Relaxed structures: NbMo3Se8

In NbMo3Se8, every Mo atom was replaced by Zr or W. Each began in the structure of NbMo3Se8, and the atoms and the lattice relaxed within its symmetry.

NbZr3Se8 (Pmm2), relaxed in r2SCAN+D3(BJ) (VASP):
{"group": "Pmm2", "cell": {"a": 3.633, "b": 12.926, "c": 6.293}, "sites": [["Nb", "1c", 0.5, 0, 0.3356], ["Se", "2g", 0, 0.1258, 0.1779], ["Se", "2g", 0, 0.3694, 0.8335], ["Se", "2h", 0.5, 0.1298, 0.6571], ["Se", "2h", 0.5, 0.3695, 0.3331], ["Zr", "1a", 0, 0, 0.8281], ["Zr", "1b", 0, 0.5, 0.1667], ["Zr", "1d", 0.5, 0.5, 0.6666]]}

NbZr3Se8 (Pmm2), relaxed in PBE+D3(BJ) (VASP):
{"group": "Pmm2", "cell": {"a": 3.599, "b": 12.563, "c": 6.241}, "sites": [["Nb", "1c", 0.5, 0, 0.3367], ["Se", "2g", 0, 0.1305, 0.1773], ["Se", "2g", 0, 0.3644, 0.8337], ["Se", "2h", 0.5, 0.1348, 0.657], ["Se", "2h", 0.5, 0.3645, 0.333], ["Zr", "1a", 0, 0, 0.8282], ["Zr", "1b", 0, 0.5, 0.1666], ["Zr", "1d", 0.5, 0.5, 0.6665]]}

NbZr3Se8 (Pmm2), held on the lattice of NbMo3Se8, relaxed in r2SCAN+D3(BJ) (VASP):
{"group": "Pmm2", "cell": {"a": 3.345, "b": 12.855, "c": 5.794}, "sites": [["Nb", "1c", 0.5, 0, 0.3375], ["Se", "2g", 0, 0.1321, 0.1734], ["Se", "2g", 0, 0.3625, 0.8341], ["Se", "2h", 0.5, 0.1378, 0.6595], ["Se", "2h", 0.5, 0.3625, 0.3335], ["Zr", "1a", 0, 0, 0.8267], ["Zr", "1b", 0, 0.5, 0.1673], ["Zr", "1d", 0.5, 0.5, 0.6674]]}

NbZr3Se8 (Pmm2), held on the lattice of NbMo3Se8, relaxed in PBE+D3(BJ) (VASP):
{"group": "Pmm2", "cell": {"a": 3.317, "b": 12.564, "c": 5.748}, "sites": [["Nb", "1c", 0.5, 0, 0.3376], ["Se", "2g", 0, 0.1366, 0.1742], ["Se", "2g", 0, 0.3571, 0.8341], ["Se", "2h", 0.5, 0.1427, 0.6606], ["Se", "2h", 0.5, 0.3569, 0.3332], ["Zr", "1a", 0, 0, 0.8276], ["Zr", "1b", 0, 0.5, 0.1655], ["Zr", "1d", 0.5, 0.5, 0.6653]]}
